Relaxed structures: CePbGa2O6

A uniaxial stress strained CePbGa2O6 along [0001]. Positive strain is tensile. The atoms and the rest of the lattice relaxed, so that the only stress is the imposed one.

CePbGa2O6 (R32), -0.75% uniaxial strain along [0001], relaxed in PBE (VASP):
{"group": "R32", "cell": {"a": 5.592, "c": 13.36}, "sites": [["Ce", "3a", 0, 0, 0], ["Ga", "6c", 0, 0, 0.248], ["O", "9d", 0, 0.5999, 0], ["O", "9e", 0, 0.4368, 0.5], ["Pb", "3b", 0, 0, 0.5]]}

CePbGa2O6 (R32), -1.5% uniaxial strain along [0001], relaxed in PBE (VASP):
{"group": "R32", "cell": {"a": 5.601, "c": 13.259}, "sites": [["Ce", "3a", 0, 0, 0], ["Ga", "6c", 0, 0, 0.2483], ["O", "9d", 0, 0.5999, 0], ["O", "9e", 0, 0.4361, 0.5], ["Pb", "3b", 0, 0, 0.5]]}

CePbGa2O6 (R32), -2.25% uniaxial strain along [0001], relaxed in PBE (VASP):
{"group": "R32", "cell": {"a": 5.611, "c": 13.158}, "sites": [["Ce", "3a", 0, 0, 0], ["Ga", "6c", 0, 0, 0.2486], ["O", "9d", 0, 0.6, 0], ["O", "9e", 0, 0.4353, 0.5], ["Pb", "3b", 0, 0, 0.5]]}

CePbGa2O6 (R32), -2.25% uniaxial strain along [0001], other dimensions held, relaxed in PBE (VASP):
{"group": "R32", "cell": {"a": 5.583, "c": 13.158}, "sites": [["Ce", "3a", 0, 0, 0], ["Ga", "6c", 0, 0, 0.2486], ["O", "9d", 0, 0.5988, 0], ["O", "9e", 0, 0.4361, 0.5], ["Pb", "3b", 0, 0, 0.5]]}
